Relaxed structures from a DFT study of Cu on Zr's site in Pb2ZrTiO6 (R3m)

They can include metastable forms and reference structures, such as a clean host or a free molecule. Learned potentials proposed many of the starting structures, and made any amorphous part.

A periodic cell (1 Cu, 36 O, 12 Pb, 6 Ti and 5 Zr atoms, charge -2, net moment 1 μB), relaxed in DD-RSH-CAM:
60
Lattice="5.7339 -6.621 -4.7477 -2.867 8.2762 -4.7477 5.7339 6.621 4.7477" pbc="T T T"
O 4.405 2.508 -7.692
O 2.976 0.129 -7.575
Ti 2.788 1.606 -6.206
O 5.656 -1.694 -5.253
O 4.35 0.901 -5.342
O 2.967 3.303 -5.324
O 1.399 5.828 -5.267
O 4.351 5.77 -5.304
O 7.171 5.784 -5.324
Pb 5.628 3.306 -4.717
Pb 2.903 8.314 -4.686
Zr 5.725 -0.016 -3.873
Zr 2.76 4.914 -3.919
Zr 8.542 5.058 -3.848
O 7.197 -0.859 -2.857
O 4.134 -0.844 -2.902
O 5.654 1.754 -2.859
O 1.297 4.061 -2.876
O 4.362 4.112 -2.894
O 7.086 4.076 -2.865
O 3.023 6.644 -2.894
O 4.269 9.056 -2.895
O 1.59 8.867 -2.846
O 7.342 9.086 -2.823
Pb 6.17 -3.491 -2.522
Pb 5.413 6.476 -2.475
Pb -0.073 7.056 -2.514
Pb 8.639 1.739 -2.406
Pb 2.884 1.646 -2.251
Ti 2.935 -1.705 -1.516
Ti 8.633 -1.65 -1.475
Ti 5.725 3.267 -1.469
Ti -0.035 3.413 -1.526
Ti 2.809 8.304 -1.477
O 2.776 -0.078 -0.635
O 8.576 -0.013 -0.566
O 1.273 2.467 -0.644
O 7.11 2.482 -0.562
O 9.953 2.505 -0.606
O 5.659 4.943 -0.602
O 4.326 7.447 -0.613
O 2.93 9.903 -0.561
O 4.308 12.349 -0.594
O 4.283 2.473 -0.523
O 7.242 7.449 -0.488
O 1.455 7.451 -0.529
Pb 0.365 0.224 -0.053
Pb 8.598 4.915 0.028
Pb 5.54 9.898 -0.005
Pb 2.854 4.854 0.065
Zr 8.709 1.591 0.898
Cu 3.061 1.734 0.926
Zr 5.693 6.608 0.855
O 8.542 3.385 1.843
O 5.61 8.339 1.831
O 4.303 10.658 1.832
O 2.755 3.468 1.869
O 7.138 5.648 1.851
O 4.179 5.727 1.852
Pb 5.871 3.372 2.343

A periodic cell (1 Cu, 36 O, 12 Pb, 6 Ti and 5 Zr atoms, charge -3), relaxed in DD-RSH-CAM:
60
Lattice="5.7339 -6.621 -4.7477 -2.867 8.2762 -4.7477 5.7339 6.621 4.7477" pbc="T T T"
O 3.881 2.587 -7.54
Pb 2.985 4.898 -7.156
Ti 2.904 1.633 -6.193
O 5.724 -1.643 -5.395
O 1.446 5.749 -5.372
O 4.261 0.853 -5.285
O 2.751 3.294 -5.275
O 4.314 5.739 -5.346
O 7.151 5.802 -5.292
Pb 0.088 3.307 -4.775
Pb 2.853 -1.607 -4.706
Pb 5.809 3.294 -4.682
Zr 5.78 -0.044 -3.907
Zr 2.925 4.99 -3.899
Zr 8.638 5.027 -3.919
O 4.267 -0.919 -2.956
O 7.247 -0.941 -2.896
O 5.857 1.719 -2.935
O 4.421 4.095 -2.898
O 7.126 4.081 -2.92
O 1.294 4.211 -2.942
O 2.743 6.708 -2.893
O 8.614 6.723 -2.866
O 7.106 8.946 -2.925
O 1.784 9.186 -2.862
Cu -0.044 9.442 -2.93
O 4.314 8.965 -2.815
Pb 0.208 6.477 -2.455
Pb 5.791 6.889 -2.457
Pb 8.535 1.64 -2.434
Pb 2.839 1.58 -2.162
Ti -0.079 3.295 -1.563
Ti 2.851 -1.77 -1.53
Ti 8.613 -1.635 -1.513
Ti 5.78 3.401 -1.526
Ti 2.905 8.276 -1.491
O 2.985 -0.137 -0.665
O 4.444 2.509 -0.67
O 1.356 2.585 -0.679
O 8.563 0.021 -0.624
O 10.054 2.444 -0.597
O 7.2 2.495 -0.622
O 7.127 7.441 -0.608
O 1.424 7.46 -0.631
O 4.327 7.453 -0.587
O 2.831 9.898 -0.555
O 5.761 4.933 -0.527
O 4.371 12.387 -0.531
Pb 5.349 0.164 -0.095
Pb 2.813 4.471 0.002
Pb 0.106 0.171 0.071
Zr 8.521 1.642 0.84
Zr 5.689 6.59 0.879
O 8.615 3.399 1.81
O 7.276 5.765 1.836
O 5.752 8.398 1.818
O 4.356 10.689 1.84
O 4.242 5.793 1.945
O 3.002 3.474 1.964
Pb 5.358 3.15 2.219

A periodic cell (1 Cu, 36 O, 12 Pb, 6 Ti and 5 Zr atoms, charge -1), relaxed in DD-RSH-CAM:
60
Lattice="5.7339 -6.621 -4.7477 -2.867 8.2762 -4.7477 5.7339 6.621 4.7477" pbc="T T T"
O 4.009 2.321 -7.539
Ti 2.904 1.67 -6.202
O 4.3 5.74 -5.37
O 7.074 5.707 -5.357
O 5.774 -1.762 -5.252
O 4.251 0.784 -5.283
O 2.757 3.306 -5.272
O 1.426 5.884 -5.275
Pb 5.818 3.366 -4.762
Pb 5.725 -6.45 -4.706
Pb 2.917 -1.568 -4.703
Pb 0.215 3.172 -4.726
Zr 8.694 4.983 -3.953
Zr 5.793 0.007 -3.879
Zr 2.892 5.021 -3.841
O 1.199 9.138 -3.093
O 7.145 4.053 -2.955
O 7.265 -1.009 -2.889
O 4.253 -0.81 -2.858
O 5.84 1.736 -2.916
O 1.379 4.054 -2.855
O 4.43 4.155 -2.91
O 2.742 6.792 -2.875
O 4.072 9.112 -2.86
O 8.415 6.62 -2.834
O 7.085 9.002 -2.847
Pb 0.074 7.018 -2.527
Pb 5.957 -3.359 -2.439
Pb 2.884 1.598 -2.369
Pb 8.642 1.9 -2.42
Pb 6.021 6.635 -2.449
Ti 2.848 -1.754 -1.498
Ti -0.015 3.348 -1.49
Ti 5.789 3.364 -1.545
Ti 8.581 -1.518 -1.432
Ti 2.994 8.195 -1.442
O 4.461 2.523 -0.706
O 7.267 2.547 -0.608
O 5.828 4.986 -0.587
O 1.392 7.48 -0.642
O 2.752 9.899 -0.617
O 8.587 -0.025 -0.505
O 2.878 0.107 -0.535
O 1.477 2.397 -0.535
O 10.1 2.415 -0.533
O 4.264 7.462 -0.483
O 7.101 7.463 -0.529
O 4.37 12.481 -0.463
Pb 5.429 0.097 -0.084
Pb 2.821 4.712 -0.006
Cu 2.753 1.602 0.644
Zr 8.493 1.69 0.937
Zr 5.725 6.528 0.935
O 2.814 3.115 1.643
O 8.623 3.438 1.934
O 4.192 5.585 1.886
O 7.299 5.783 1.9
O 5.763 8.309 1.879
O 4.325 10.601 1.936
Pb 5.23 3.037 2.168

A periodic cell (1 Cu, 36 O, 12 Pb, 6 Ti and 5 Zr atoms, charge +1), relaxed in DD-RSH-CAM:
60
Lattice="5.7339 -6.621 -4.7477 -2.867 8.2762 -4.7477 5.7339 6.621 4.7477" pbc="T T T"
O 3.517 0.141 -7.622
O 4.66 2.611 -7.569
Ti 2.66 1.707 -6.085
O 5.536 -1.398 -5.606
O 2.792 3.306 -5.268
O 4.365 5.716 -5.332
O 1.441 5.883 -5.252
O 4.277 1.036 -5.224
O 7.158 5.853 -5.228
Pb 2.863 8.188 -4.791
Pb 5.689 3.391 -4.647
Zr 2.767 4.949 -3.891
Zr 8.605 5.028 -3.94
Zr 5.714 0.019 -3.795
Cu 0.393 10.019 -3.496
O 1.276 8.469 -3.091
O 7.14 -0.996 -2.891
O 4.169 -0.932 -2.93
O 1.216 4.123 -2.942
O 3.073 6.659 -2.862
O 4.127 9.11 -2.876
O 4.342 4.103 -2.84
O 7.092 4.157 -2.82
O 7.367 8.973 -2.825
O 5.689 1.738 -2.741
Pb 6.165 -3.317 -2.528
Pb 8.732 1.819 -2.457
Pb 5.458 6.336 -2.461
Pb -0.223 7.178 -2.151
Pb 2.904 1.701 -2.143
Ti -0.059 3.433 -1.6
Ti 2.948 -1.727 -1.533
Ti 2.94 8.268 -1.486
Ti 8.701 -1.577 -1.427
Ti 5.77 3.235 -1.387
O 2.689 -0.124 -0.733
O 1.228 2.636 -0.634
O 9.931 2.585 -0.562
O 5.589 4.926 -0.553
O 1.32 7.476 -0.645
O 2.78 9.878 -0.602
O 4.358 12.232 -0.608
O 8.54 -0.013 -0.528
O 7.14 2.547 -0.482
O 7.156 7.417 -0.476
O 4.233 7.48 -0.522
O 4.322 2.392 -0.313
Pb 0.479 0.301 -0.052
Pb 2.888 4.789 0
Pb 8.618 4.874 -0.025
Pb 5.646 9.964 -0.044
Zr 8.712 1.557 0.906
Zr 5.69 6.591 0.929
O 2.735 3.371 1.749
O 7.109 5.558 1.848
O 4.238 10.52 1.756
O 8.532 3.324 1.863
O 4.129 5.705 1.897
O 5.625 8.315 1.936
Pb 6.04 3.361 2.218

A periodic cell (1 Cu, 36 O, 12 Pb, 6 Ti and 5 Zr atoms, charge +2, net moment 1 μB), relaxed in DD-RSH-CAM:
60
Lattice="5.7339 -6.621 -4.7477 -2.867 8.2762 -4.7477 5.7339 6.621 4.7477" pbc="T T T"
O 4.186 2.314 -7.625
Ti 2.984 1.675 -6.26
O 5.653 -1.632 -5.376
O 1.391 5.641 -5.371
O 4.232 0.748 -5.278
O 2.816 3.247 -5.295
O 4.269 5.753 -5.343
O 7.058 5.751 -5.231
Pb 3.082 -1.568 -4.857
Pb 0.188 3.329 -4.83
Pb 5.793 3.275 -4.762
Zr 5.898 -0.069 -3.889
Zr 8.585 4.946 -3.911
Zr 2.877 5.083 -3.875
O 4.304 -1.054 -2.88
O 7.323 -1.051 -2.894
O 5.62 1.638 -2.857
O 7.032 4.009 -2.864
O 1.3 4.076 -2.914
O 7.134 9.004 -2.862
O 3.965 9.101 -2.931
O 4.248 4.03 -2.842
O 8.447 6.63 -2.808
O 2.653 6.796 -2.846
O 1.044 10.592 -2.57
Pb 3.092 1.874 -2.546
Pb 8.861 1.873 -2.531
Pb 6.064 6.647 -2.463
Pb 5.762 -3.304 -2.4
Pb 0.023 6.613 -2.428
Ti 2.96 -1.572 -1.516
Ti 0.049 3.318 -1.526
Ti 5.778 3.296 -1.5
Ti 8.614 -1.601 -1.424
Ti 3.019 8.165 -1.442
O 4.258 2.44 -0.6
O 7.042 2.36 -0.567
O 1.283 2.479 -0.606
O 1.359 7.554 -0.629
O 2.856 9.911 -0.634
O 2.995 -0.129 -0.481
O 8.531 -0.054 -0.527
O 9.929 2.512 -0.531
O 5.689 4.885 -0.545
O 4.22 7.336 -0.473
O 7.128 7.408 -0.534
O 4.246 12.44 -0.539
Pb 5.784 0.252 -0.249
Pb 3.21 4.805 -0.126
Pb 0.044 0.099 0.021
Cu 2.705 1.468 0.545
Zr 8.563 1.635 0.841
Zr 5.86 6.587 0.913
O 2.929 3.128 1.909
O 8.301 3.312 1.935
O 4.357 5.403 1.887
O 5.572 8.297 1.907
O 4.258 10.622 1.885
O 7.297 5.718 1.954
Pb 6.058 3.42 2.43

A periodic cell (1 Cu, 36 O, 12 Pb, 6 Ti and 5 Zr atoms, charge +3), relaxed in DD-RSH-CAM:
60
Lattice="5.7339 -6.621 -4.7477 -2.867 8.2762 -4.7477 5.7339 6.621 4.7477" pbc="T T T"
O 3.469 0.027 -7.704
O 4.1 2.748 -7.707
Ti 2.824 1.783 -6.228
O 5.537 -1.533 -5.461
Pb 5.741 3.485 -5.473
O 4.536 0.996 -5.44
O 4.43 5.601 -5.327
O 7.159 5.839 -5.312
O 1.717 6.42 -5.281
O 2.762 3.31 -5.224
Pb 2.86 -1.516 -4.875
Pb 0.009 3.343 -4.811
Pb 2.394 8.163 -4.396
Zr 5.714 0.139 -3.795
Zr 3.038 4.953 -3.844
O 3.851 9.189 -3.182
O 1.086 4.755 -3.055
O 7.16 -1.16 -2.874
O 4.137 -0.688 -2.924
O 0.174 1.802 -2.908
O 7.128 4.273 -2.852
O 2.998 -3.2 -2.771
O 3.261 6.71 -2.846
O 7.147 8.904 -2.8
O 5.906 1.75 -2.677
Pb 5.897 -3.198 -2.556
O 4.296 4.014 -2.647
O 1.116 8.12 -2.631
Pb 8.545 1.794 -2.491
Pb 5.767 6.747 -2.482
Pb -0.209 6.462 -2.362
Pb 2.752 1.569 -2.282
Ti 5.959 3.492 -1.765
Ti 2.778 -1.667 -1.632
Ti -0.131 3.281 -1.562
Ti 8.62 -1.489 -1.44
Ti 2.867 8.084 -1.341
O 1.382 2.814 -0.738
O 2.719 9.825 -0.676
O 7.308 2.691 -0.576
O 7.398 7.334 -0.578
O 4.491 7.579 -0.587
O 8.489 -0.003 -0.522
O 2.523 0.094 -0.451
O 10.076 2.441 -0.527
O 5.737 4.914 -0.463
O 4.546 12.298 -0.523
O 1.76 7.19 -0.261
Pb 2.688 4.86 -0.065
Pb 0.151 0.119 -0.014
O 4.384 1.785 -0.007
Zr 2.917 11.567 0.589
Cu 2.772 1.462 0.843
Zr 8.553 1.743 0.822
Zr 5.682 6.576 0.891
Pb 5.465 3.201 1.787
O 4.239 10.506 1.756
O 3.089 2.884 1.907
O 4.156 5.735 1.888
O 7.235 5.756 1.958

A periodic cell (36 O, 12 Pb, 6 Ti and 6 Zr atoms), relaxed in HSE06:
60
Lattice="5.7339 -6.621 -4.7477 -2.867 8.2762 -4.7477 5.7339 6.621 4.7477" pbc="T T T"
O 4.194 2.436 -7.613
Ti 2.923 1.668 -6.224
O 5.684 -1.66 -5.303
O 4.26 0.866 -5.277
O 2.824 3.315 -5.324
O 1.394 5.789 -5.3
O 4.296 5.793 -5.3
O 7.143 5.806 -5.299
Pb 5.831 3.324 -4.772
Pb 0.059 3.385 -4.761
Pb 5.738 -6.557 -4.747
Pb 2.972 -1.664 -4.75
Zr 5.797 -0.005 -3.871
Zr 2.9 4.977 -3.869
Zr 8.633 4.992 -3.862
O 4.211 -0.865 -2.868
O 7.249 -0.904 -2.863
O 5.656 1.733 -2.852
O 4.324 4.034 -2.852
O 1.329 4.082 -2.87
O 7.055 4.097 -2.868
O 2.782 6.703 -2.858
O 1.458 9.004 -2.876
O 4.195 9.034 -2.851
O 7.206 9.026 -2.88
O 8.53 6.715 -2.842
Pb 3.113 1.74 -2.484
Pb 8.803 1.704 -2.456
Pb 0.173 6.723 -2.461
Pb 5.81 -3.287 -2.427
Pb 5.883 6.695 -2.442
Ti 2.897 -1.619 -1.478
Ti 8.617 -1.636 -1.482
Ti 0.056 3.341 -1.478
Ti 5.799 3.341 -1.483
Ti 2.921 8.319 -1.476
O 2.867 -0.024 -0.553
O 8.604 -0.004 -0.573
O 4.288 2.482 -0.559
O 10.014 2.495 -0.559
O 5.695 4.965 -0.573
O 1.403 7.459 -0.567
O 7.146 7.462 -0.56
O 4.294 12.396 -0.56
O 1.377 2.498 -0.523
O 7.125 2.499 -0.534
O 4.244 7.441 -0.532
O 2.8 9.91 -0.542
Pb 5.737 0.032 0.008
Pb 2.977 5.015 -0.018
Zr 2.874 1.693 0.868
Zr 8.6 1.67 0.88
Zr 5.796 6.656 0.877
O 2.838 3.395 1.902
O 8.596 3.398 1.875
O 4.242 5.718 1.873
O 7.204 5.676 1.892
O 5.649 8.358 1.904
O 4.34 10.678 1.879
Pb 5.812 3.487 2.315
